Relaxed structures: YPd2Sn

The outermost plane of Pd on both faces of a (110) film of YPd2Sn was replaced by Ni, Rh or Au. The film has 12 atoms in its cell. They relaxed, at the in-plane lattice that an earlier step gave it.

A (110) film of YPd2Sn, about 7 Å thick, relaxed in PBEsol (our DFT code):
12
Lattice="4.7331 0 0 0 6.6936 0 0 0 17.7334" pbc="T T F"
Y 2.367 3.347 6.392
Sn 2.367 0 6.564
Pd 0 1.589 6.637
Pd 0 5.104 6.637
Y 0 0 8.867
Pd 2.367 1.843 8.867
Sn 0 3.347 8.867
Pd 2.367 4.851 8.867
Pd 0 1.589 11.096
Pd 0 5.104 11.096
Sn 2.367 0 11.17
Y 2.367 3.347 11.341

A (110) film of YPd2Sn, about 7 Å thick, relaxed in r2SCAN (VASP):
12
Lattice="4.7331 0 0 0 6.6936 0 0 0 17.7334" pbc="T T F"
Y 2.367 3.347 6.362
Sn 2.367 0 6.5
Pd 0 1.58 6.591
Pd 0 5.114 6.591
Y 0 0 8.867
Pd 2.367 1.833 8.867
Sn 0 3.347 8.867
Pd 2.367 4.86 8.867
Pd 0 1.58 11.142
Pd 0 5.114 11.142
Sn 2.367 0 11.233
Y 2.367 3.347 11.371

A (110) film of YPd2Sn, about 7 Å thick, with Ni for the outermost Pd, relaxed in PBEsol (our DFT code):
12
Lattice="4.7331 0 0 0 6.6936 0 0 0 17.948" pbc="T T F"
Y 2.367 3.347 6.556
Sn 2.367 0 6.726
Ni 0 1.592 6.927
Ni 0 5.102 6.927
Y 0 0 8.974
Pd 2.367 1.831 8.974
Sn 0 3.347 8.974
Pd 2.367 4.863 8.974
Ni 0 1.592 11.021
Ni 0 5.102 11.021
Sn 2.367 0 11.222
Y 2.367 3.347 11.392

A (110) film of YPd2Sn, about 7 Å thick, with Ni for the outermost Pd, relaxed in r2SCAN (VASP):
12
Lattice="4.7331 0 0 0 6.6936 0 0 0 17.948" pbc="T T F"
Y 2.367 3.347 6.529
Sn 2.367 0 6.66
Ni 0 1.532 6.87
Ni 0 5.162 6.87
Y 0 0 8.974
Pd 2.367 1.827 8.974
Sn 0 3.347 8.974
Pd 2.367 4.866 8.974
Ni 0 1.532 11.078
Ni 0 5.162 11.078
Sn 2.367 0 11.288
Y 2.367 3.347 11.419

A (110) film of YPd2Sn, about 7 Å thick, with Rh for the outermost Pd, relaxed in PBEsol (our DFT code):
12
Lattice="4.7331 0 0 0 6.6936 0 0 0 17.948" pbc="T T F"
Y 2.367 3.347 6.49
Sn 2.367 0 6.64
Rh 0 1.573 6.855
Rh 0 5.121 6.855
Y 0 0 8.974
Pd 2.367 1.834 8.974
Sn 0 3.347 8.974
Pd 2.367 4.86 8.974
Rh 0 1.573 11.093
Rh 0 5.121 11.093
Sn 2.367 0 11.308
Y 2.367 3.347 11.458

A (110) film of YPd2Sn, about 7 Å thick, with Rh for the outermost Pd, relaxed in r2SCAN (VASP):
12
Lattice="4.7331 0 0 0 6.6936 0 0 0 17.948" pbc="T T F"
Y 2.367 3.347 6.449
Sn 2.367 0 6.576
Rh 0 1.57 6.821
Rh 0 5.124 6.821
Y 0 0 8.974
Pd 2.367 1.824 8.974
Sn 0 3.347 8.974
Pd 2.367 4.87 8.974
Rh 0 1.57 11.127
Rh 0 5.124 11.127
Sn 2.367 0 11.372
Y 2.367 3.347 11.499

A (110) film of YPd2Sn, about 7 Å thick, with Au for the outermost Pd, relaxed in PBEsol (our DFT code):
12
Lattice="4.7331 0 0 0 6.6936 0 0 0 17.948" pbc="T T F"
Au 0 1.631 6.487
Y 2.367 3.347 6.471
Au 0 5.062 6.487
Sn 2.367 0 6.677
Y 0 0 8.974
Pd 2.367 1.858 8.974
Sn 0 3.347 8.974
Pd 2.367 4.836 8.974
Sn 2.367 0 11.271
Au 0 1.631 11.461
Y 2.367 3.347 11.477
Au 0 5.062 11.461

A (110) film of YPd2Sn, about 7 Å thick, with Au for the outermost Pd, relaxed in r2SCAN (VASP):
12
Lattice="4.7331 0 0 0 6.6936 0 0 0 17.948" pbc="T T F"
Au 0 1.613 6.398
Y 2.367 3.347 6.425
Au 0 5.081 6.398
Sn 2.367 0 6.626
Y 0 0 8.974
Pd 2.367 1.862 8.974
Sn 0 3.347 8.974
Pd 2.367 4.831 8.974
Sn 2.367 0 11.322
Au 0 1.613 11.55
Y 2.367 3.347 11.523
Au 0 5.081 11.55
